Relaxed structures: HfWO4

Shear strain was applied to HfWO4 between [100] and [010]. The strain is the decrease of the right angle between them, in hundredths of a radian. Indices refer to the conventional cell of the ordered crystal (P21). Only the atoms relaxed in the strained cells.

HfWO4 (P21), +1.5% shear strain between [100] and [010], relaxed in PBEsol (VASP):
12
Lattice="5.0277 0.0377 0.0002 0.0375 4.9974 0 -1.1293 -0.0085 5.1381" pbc="T T T"
W 3.567 2.789 0.213
O 0.158 1.616 0.48
O 1.943 3.757 1.197
O 2.559 1.256 1.339
O 4.28 3.422 1.987
Hf 0.908 2.257 2.319
Hf 3.044 4.776 2.828
O -0.347 0.881 3.142
O 1.379 3.749 3.791
O 1.976 1.264 3.954
O 3.79 4.142 4.656
W 0.358 0.25 4.924

HfWO4 (P21), +3% shear strain between [100] and [010], relaxed in PBEsol (VASP):
12
Lattice="5.0277 0.0754 0.0002 0.075 4.9974 0 -1.1293 -0.0169 5.1381" pbc="T T T"
W 3.589 2.823 0.212
O 0.17 1.612 0.482
O 1.965 3.769 1.203
O 2.568 1.274 1.335
O 4.308 3.461 1.98
Hf 0.924 2.261 2.324
Hf 3.081 4.801 2.833
O -0.341 0.878 3.14
O 1.41 3.761 3.784
O 1.977 1.282 3.962
O 3.826 4.168 4.652
W 0.362 0.245 4.923

HfWO4 (P21), +4.5% shear strain between [100] and [010], relaxed in PBEsol (VASP):
12
Lattice="5.0277 0.1131 0.0002 0.1124 4.9974 0 -1.1293 -0.0254 5.1381" pbc="T T T"
W 3.611 2.858 0.21
O 0.181 1.606 0.487
O 1.987 3.78 1.208
O 2.576 1.291 1.333
O 4.338 3.504 1.97
Hf 0.941 2.266 2.328
Hf 3.118 4.827 2.838
O -0.336 0.877 3.141
O 1.441 3.773 3.776
O 1.976 1.3 3.97
O 3.865 4.19 4.646
W 0.366 0.239 4.924
